Relaxed structures: Cd2SnO4

One point defect at a time was put into Cd2SnO4: O vacancy (5-fold site); Cd interstitial; Ti interstitial. The perfect cell has 28 atoms. Its lattice was held, and the atoms relaxed.

A neutral O vacancy (5-fold site) in Cd2SnO4 (Pbam), 28-atom cell, relaxed in r2SCAN:
27
Lattice="0 0 6.4012 5.5862 0 3.2006 0 9.9377 0" pbc="T T T"
O 2.037 3.066 1.6
Sn 2.791 4.965 1.6
Sn 0.034 9.83 1.6
O 1.335 0.387 3.237
Cd 3.142 1.743 3.216
Cd 0.334 3.199 3.191
O 4.11 4.597 3.202
O 1.48 5.404 3.195
Cd 5.241 6.754 3.214
Cd 2.426 8.203 3.178
O 4.274 9.507 3.175
O 4.866 1.828 4.801
O 2.045 3.086 4.801
Sn 2.79 4.991 4.801
O 3.572 6.911 4.801
O 0.741 8.012 4.801
O 1.335 0.387 6.364
Cd 3.142 1.743 6.386
Cd 0.334 3.199 6.41
O 4.11 4.597 6.4
O 1.48 5.404 6.407
Cd 5.241 6.754 6.387
Cd 2.426 8.203 6.424
O 4.274 9.507 6.427
Sn 5.578 0.011 8.002
O 4.825 1.923 8.001
O 3.492 6.898 8.002

A neutral O vacancy (5-fold site) in Cd2SnO4 (Pbam), 28-atom cell, relaxed in PBEsol:
27
Lattice="0 0 6.3986 5.5713 0 3.1993 0 9.9284 0" pbc="T T T"
O 2.036 3.047 1.6
Sn 2.78 4.961 1.6
Sn 0.02 9.848 1.6
O 1.351 0.348 3.225
Cd 3.131 1.74 3.21
Cd 0.333 3.21 3.193
O 4.115 4.615 3.197
O 1.46 5.38 3.196
Cd 5.229 6.746 3.219
Cd 2.421 8.188 3.181
O 4.252 9.513 3.18
O 4.854 1.856 4.799
O 2.048 3.063 4.799
Sn 2.786 4.983 4.799
O 3.565 6.919 4.799
O 0.727 7.983 4.799
O 1.351 0.348 6.373
Cd 3.131 1.74 6.388
Cd 0.333 3.21 6.405
O 4.115 4.615 6.401
O 1.46 5.38 6.401
Cd 5.229 6.746 6.379
Cd 2.421 8.188 6.417
O 4.252 9.513 6.418
Sn 5.565 0.005 7.998
O 4.826 1.93 7.998
O 3.46 6.912 7.998

A neutral O vacancy (5-fold site) in Cd2SnO4 (Pbam), 28-atom cell, relaxed in r2SCAN+D3(BJ)-ATM:
27
Lattice="0 0 6.3859 5.5782 0 3.1929 0 9.8987 0" pbc="T T T"
O 2.037 3.049 1.596
Sn 2.79 4.945 1.596
Sn 0.035 9.783 1.596
O 1.333 0.388 3.23
Cd 3.14 1.735 3.209
Cd 0.336 3.186 3.182
O 4.107 4.58 3.196
O 1.477 5.385 3.186
Cd 5.233 6.732 3.211
Cd 2.417 8.17 3.168
O 4.265 9.467 3.167
O 4.861 1.82 4.789
O 2.042 3.07 4.789
Sn 2.785 4.973 4.789
O 3.562 6.89 4.789
O 0.739 7.977 4.789
O 1.333 0.388 6.349
Cd 3.14 1.735 6.37
Cd 0.336 3.186 6.397
O 4.107 4.58 6.382
O 1.477 5.385 6.393
Cd 5.233 6.732 6.368
Cd 2.417 8.17 6.411
O 4.265 9.467 6.412
Sn 5.569 0.012 7.982
O 4.818 1.921 7.982
O 3.49 6.874 7.982

A neutral Cd interstitial in Cd2SnO4 (Pbam), 28-atom cell, relaxed in r2SCAN:
{"group": "C2/m", "cell": {"a": 11.172, "b": 6.401, "c": 9.938, "beta": 90.0}, "sites": [["Cd", "2a", 0, 0, 0], ["Cd", "8j", 0.0264, 0.2591, 0.2097], ["Cd", "8j", 0.2261, 0.2489, 0.6804], ["O", "4i", 0.0817, 0, 0.682], ["O", "4i", 0.0841, 0.5, 0.6804], ["O", "4i", 0.1677, 0.5, 0.187], ["O", "4i", 0.1717, 0, 0.1833], ["O", "8j", 0.11, 0.2508, 0.4432], ["O", "8j", 0.1422, 0.2419, 0.9341], ["Sn", "2c", 0, 0, 0.5], ["Sn", "2d", 0, 0.5, 0.5], ["Sn", "4i", 0.2358, 0.5, 0.9976]]}

A neutral Cd interstitial in Cd2SnO4 (Pbam), 28-atom cell, relaxed in PBEsol:
{"group": "C2/m", "cell": {"a": 11.143, "b": 6.399, "c": 9.928, "beta": 90.0}, "sites": [["Cd", "2a", 0, 0, 0], ["Cd", "8j", 0.0272, 0.2589, 0.21], ["Cd", "8j", 0.2255, 0.2488, 0.6798], ["O", "4i", 0.0812, 0, 0.6836], ["O", "4i", 0.0841, 0.5, 0.6819], ["O", "4i", 0.1679, 0.5, 0.1887], ["O", "4i", 0.1719, 0, 0.1843], ["O", "8j", 0.1117, 0.2507, 0.4447], ["O", "8j", 0.1409, 0.241, 0.9341], ["Sn", "2c", 0, 0, 0.5], ["Sn", "2d", 0, 0.5, 0.5], ["Sn", "4i", 0.2352, 0.5, 0.9977]]}

A neutral Cd interstitial in Cd2SnO4 (Pbam), 28-atom cell, relaxed in r2SCAN+D3(BJ)-ATM:
{"group": "C2/m", "cell": {"a": 11.156, "b": 6.386, "c": 9.899, "beta": 90.0}, "sites": [["Cd", "2a", 0, 0, 0], ["Cd", "8j", 0.0275, 0.2596, 0.209], ["Cd", "8j", 0.2252, 0.2489, 0.6794], ["O", "4i", 0.0804, 0, 0.6832], ["O", "4i", 0.0831, 0.5, 0.6815], ["O", "4i", 0.1694, 0.5, 0.1883], ["O", "4i", 0.1727, 0, 0.1846], ["O", "8j", 0.1108, 0.2507, 0.4446], ["O", "8j", 0.1415, 0.2424, 0.935], ["Sn", "2c", 0, 0, 0.5], ["Sn", "2d", 0, 0.5, 0.5], ["Sn", "4i", 0.2361, 0.5, 0.9976]]}

A neutral Ti interstitial in Cd2SnO4 (Pbam), 28-atom cell, relaxed in r2SCAN:
29
Lattice="0 0 6.4012 5.5862 0 3.2006 0 9.9377 0" pbc="T T T"
O 1.942 3.218 1.545
O 1.443 8.047 1.545
Ti 2.011 9.767 1.545
O 3.41 9.863 2.844
O 0.891 0.623 2.888
Cd 3.106 2.086 3.097
Cd 0.363 3 3.132
O 4.22 4.308 3.116
O 1.908 5.536 3.162
Cd 0.153 6.783 3.193
Cd 2.994 7.736 3.288
O 4.532 1.932 4.746
O 1.957 3.165 4.746
Sn 3.075 4.855 4.746
O 4.267 6.528 4.746
O 1.337 7.944 4.746
Sn 4.761 9.861 4.746
Cd 2.994 7.736 6.204
O 1.908 5.536 6.33
Cd 0.153 6.783 6.299
Cd 3.106 2.086 6.394
Cd 0.363 3 6.36
O 4.22 4.308 6.375
O 0.891 0.623 6.603
O 3.41 9.863 6.647
O 4.832 1.914 7.946
Sn 3.048 4.945 7.946
O 4.072 6.708 7.946
Sn 5.515 9.857 7.946

A neutral Ti interstitial in Cd2SnO4 (Pbam), 28-atom cell, relaxed in PBEsol:
29
Lattice="0 0 6.3986 5.5713 0 3.1993 0 9.9284 0" pbc="T T T"
O 2.002 3.161 1.544
O 1.396 8.116 1.544
Ti 2.084 9.787 1.544
O 3.588 9.777 2.797
O 1.058 0.638 2.946
Cd 3.156 2.043 3.12
Cd 0.404 3.046 3.118
O 4.257 4.38 3.119
O 1.832 5.496 3.169
Cd 0.014 6.647 3.2
Cd 2.793 7.74 3.315
O 4.619 1.905 4.744
O 1.996 3.113 4.744
Sn 3.048 4.845 4.744
O 4.135 6.606 4.744
O 1.032 8.024 4.744
Sn 4.805 9.774 4.744
Cd 2.793 7.74 6.172
O 1.832 5.496 6.319
Cd 0.014 6.647 6.288
Cd 3.156 2.043 6.368
Cd 0.404 3.046 6.369
O 4.257 4.38 6.369
O 1.058 0.638 6.542
O 3.588 9.777 6.69
O 4.856 1.959 7.943
Sn 3.015 4.945 7.943
O 3.927 6.771 7.943
Sn 5.559 9.927 7.943

A neutral Ti interstitial in Cd2SnO4 (Pbam), 28-atom cell, relaxed in r2SCAN+D3(BJ)-ATM:
29
Lattice="0 0 6.3859 5.5782 0 3.1929 0 9.8987 0" pbc="T T T"
O 1.942 3.199 1.541
O 1.437 8.014 1.541
Ti 2.011 9.731 1.541
O 3.413 9.821 2.837
O 0.899 0.623 2.888
Cd 3.107 2.076 3.091
Cd 0.366 2.997 3.125
O 4.216 4.299 3.108
O 1.893 5.505 3.155
Cd 0.145 6.756 3.185
Cd 2.982 7.706 3.281
O 4.537 1.927 4.734
O 1.958 3.144 4.734
Sn 3.068 4.834 4.734
O 4.254 6.506 4.734
O 1.329 7.918 4.734
Sn 4.758 9.817 4.734
Cd 2.982 7.706 6.188
Cd 0.366 2.997 6.344
O 1.893 5.505 6.313
Cd 0.145 6.756 6.283
Cd 3.107 2.076 6.377
O 4.216 4.299 6.361
O 0.899 0.623 6.581
O 3.413 9.821 6.632
O 4.827 1.909 7.927
Sn 3.039 4.926 7.927
O 4.058 6.687 7.927
Sn 5.511 9.815 7.927
